Relaxed structures: IrAl

A uniaxial stress strained IrAl along [001]. Positive strain is tensile. The atoms and the rest of the lattice relaxed, so that the only stress is the imposed one.

IrAl (Pm-3m), -0.75% uniaxial strain along [001], relaxed in r2SCAN-L (VASP):
{"group": "P4/mmm", "cell": {"a": 3.013, "c": 2.983}, "sites": [["Al", "1d", 0.5, 0.5, 0.5], ["Ir", "1a", 0, 0, 0]]}

IrAl (Pm-3m), -0.75% uniaxial strain along [001], relaxed in revTPSS (VASP):
{"group": "P4/mmm", "cell": {"a": 2.997, "c": 2.967}, "sites": [["Al", "1d", 0.5, 0.5, 0.5], ["Ir", "1a", 0, 0, 0]]}

IrAl (Pm-3m), -1.5% uniaxial strain along [001], relaxed in r2SCAN (our DFT code):
{"group": "P4/mmm", "cell": {"a": 3.007, "c": 2.948}, "sites": [["Al", "1d", 0.5, 0.5, 0.5], ["Ir", "1a", 0, 0, 0]]}

IrAl (Pm-3m), -1.5% uniaxial strain along [001], relaxed in PBEsol (VASP):
{"group": "P4/mmm", "cell": {"a": 3.005, "c": 2.946}, "sites": [["Al", "1d", 0.5, 0.5, 0.5], ["Ir", "1a", 0, 0, 0]]}

IrAl (Pm-3m), -1.5% uniaxial strain along [001], relaxed in r2SCAN-L (VASP):
{"group": "P4/mmm", "cell": {"a": 3.02, "c": 2.96}, "sites": [["Al", "1d", 0.5, 0.5, 0.5], ["Ir", "1a", 0, 0, 0]]}

IrAl (Pm-3m), -1.5% uniaxial strain along [001], relaxed in revTPSS (VASP):
{"group": "P4/mmm", "cell": {"a": 3.004, "c": 2.945}, "sites": [["Al", "1d", 0.5, 0.5, 0.5], ["Ir", "1a", 0, 0, 0]]}

IrAl (Pm-3m), -1.5% uniaxial strain along [001], relaxed in HSE06 (our DFT code):
{"group": "P4/mmm", "cell": {"a": 2.996, "c": 2.94}, "sites": [["Al", "1d", 0.5, 0.5, 0.5], ["Ir", "1a", 0, 0, 0]]}

IrAl (Pm-3m), -2.25% uniaxial strain along [001], relaxed in r2SCAN (our DFT code):
{"group": "P4/mmm", "cell": {"a": 3.013, "c": 2.926}, "sites": [["Al", "1d", 0.5, 0.5, 0.5], ["Ir", "1a", 0, 0, 0]]}

IrAl (Pm-3m), -2.25% uniaxial strain along [001], relaxed in PBEsol (VASP):
{"group": "P4/mmm", "cell": {"a": 3.012, "c": 2.924}, "sites": [["Al", "1d", 0.5, 0.5, 0.5], ["Ir", "1a", 0, 0, 0]]}

IrAl (Pm-3m), -2.25% uniaxial strain along [001], relaxed in LDA (GPAW):
{"group": "P4/mmm", "cell": {"a": 2.993, "c": 2.905}, "sites": [["Al", "1d", 0.5, 0.5, 0.5], ["Ir", "1a", 0, 0, 0]]}

IrAl (Pm-3m), -2.25% uniaxial strain along [001], relaxed in r2SCAN-L (VASP):
{"group": "P4/mmm", "cell": {"a": 3.027, "c": 2.938}, "sites": [["Al", "1d", 0.5, 0.5, 0.5], ["Ir", "1a", 0, 0, 0]]}

IrAl (Pm-3m), -2.25% uniaxial strain along [001], relaxed in revTPSS (VASP):
{"group": "P4/mmm", "cell": {"a": 3.011, "c": 2.923}, "sites": [["Al", "1d", 0.5, 0.5, 0.5], ["Ir", "1a", 0, 0, 0]]}

IrAl (Pm-3m), -2.25% uniaxial strain along [001], relaxed in HSE06 (our DFT code):
{"group": "P4/mmm", "cell": {"a": 3.002, "c": 2.917}, "sites": [["Al", "1d", 0.5, 0.5, 0.5], ["Ir", "1a", 0, 0, 0]]}

IrAl (Pm-3m), -2.25% uniaxial strain along [001], other dimensions held, relaxed in r2SCAN (our DFT code):
{"group": "P4/mmm", "cell": {"a": 2.993, "c": 2.926}, "sites": [["Al", "1d", 0.5, 0.5, 0.5], ["Ir", "1a", 0, 0, 0]]}

IrAl (Pm-3m), -2.25% uniaxial strain along [001], other dimensions held, relaxed in PBEsol (VASP):
{"group": "P4/mmm", "cell": {"a": 2.991, "c": 2.924}, "sites": [["Al", "1d", 0.5, 0.5, 0.5], ["Ir", "1a", 0, 0, 0]]}

IrAl (Pm-3m), -2.25% uniaxial strain along [001], other dimensions held, relaxed in r2SCAN-L (VASP):
{"group": "P4/mmm", "cell": {"a": 3.005, "c": 2.938}, "sites": [["Al", "1d", 0.5, 0.5, 0.5], ["Ir", "1a", 0, 0, 0]]}

IrAl (Pm-3m), -2.25% uniaxial strain along [001], other dimensions held, relaxed in revTPSS (VASP):
{"group": "P4/mmm", "cell": {"a": 2.99, "c": 2.923}, "sites": [["Al", "1d", 0.5, 0.5, 0.5], ["Ir", "1a", 0, 0, 0]]}

IrAl (Pm-3m), -2.25% uniaxial strain along [001], other dimensions held, relaxed in HSE06 (our DFT code):
{"group": "P4/mmm", "cell": {"a": 2.984, "c": 2.917}, "sites": [["Al", "1d", 0.5, 0.5, 0.5], ["Ir", "1a", 0, 0, 0]]}
